Hg2Be3S5 (R3m)

This crystal was built from Hg2Zn3S5 (R3m; itself made from ZnS by substitution) by replacing Zn by Be.

We optimised the atoms and lattice with plane-wave r2SCAN in our DFT code, keeping the symmetry. We then ran G0W0@r2SCAN (VASP) on the result. For comparison we relaxed it with PBEsol (our DFT code).

Computing times, on virtual CPUs of a shared AMD EPYC server
Method | k-points | One run
r2SCAN (our DFT code) | 8×8×8 | 98 s on 1 CPU
PBEsol (our DFT code) | 8×8×8 | 75 s on 1 CPU
r2SCAN+D4 (our DFT code) | 8×8×8 | 62 s on 1 CPU
HSE06 (our DFT code) | 8×8×8 | 47 s on 12 CPUs
HSEsol (our DFT code) | 4×4×4 | 56 s on 2 CPUs
G0W0@r2SCAN (VASP) | 4×4×4 | not given
evGW0@r2SCAN (VASP) | 3×3×3 | not given
One run is the wall time to compute the 10-atom cell from scratch, at fixed geometry with those k-points, plus any analysis of its bands, orbitals and charges, which differs between methods. Semilocal runs correct the energies, forces and stresses of HSEsol (our DFT code) for a coarse k-mesh, and a single run's time leaves them out.

The G0W0@r2SCAN gap is rough, as its basis and k-mesh aren't fully converged. Spin-orbit coupling is left out of the properties listed below, though the crystal holds Hg. The formation energy's elemental references include the S8 molecule.

data_Hg2Be3S5
_symmetry_space_group_name_H-M 'R3m'
_symmetry_Int_Tables_number 160
_cell_length_a 3.67
_cell_length_b 3.67
_cell_length_c 47.501
_cell_angle_alpha 90
_cell_angle_beta 90
_cell_angle_gamma 120
loop_
_atom_site_label
_atom_site_fract_x
_atom_site_fract_y
_atom_site_fract_z
S1 0 0 0.6847
S2 0 0 0.0759
S3 0 0 0.4899
S4 0 0 0.2135
S5 0 0 0.9607
Be1 0 0 0.7285
Be2 0 0 0.5333
Be3 0 0 0.0038
Hg1 0 0 0.1277
Hg2 0 0 0.2653

Property | r2SCAN | G0W0@r2SCAN | PBEsol
Band gap (eV) | 1.21 | 1.96 | 0.86
Formation energy (eV/atom) | −0.690 | n/a | −0.607
Volume per atom (Å³) | 18.47 | n/a | 18.05
Harmonic-mean electron mass (m_e) | 0.232 | n/a | n/a
Harmonic-mean hole mass (m_e) | 0.66 | n/a | n/a

In r2SCAN the gap is direct; the valence edge is mainly S p; the conduction edge is mainly Hg s, S s and S p. The self-consistent evGW0@r2SCAN in the program VASP gives a band gap of 1.98 eV.

At 0 K, r2SCAN finds no imaginary vibration at the zone centre.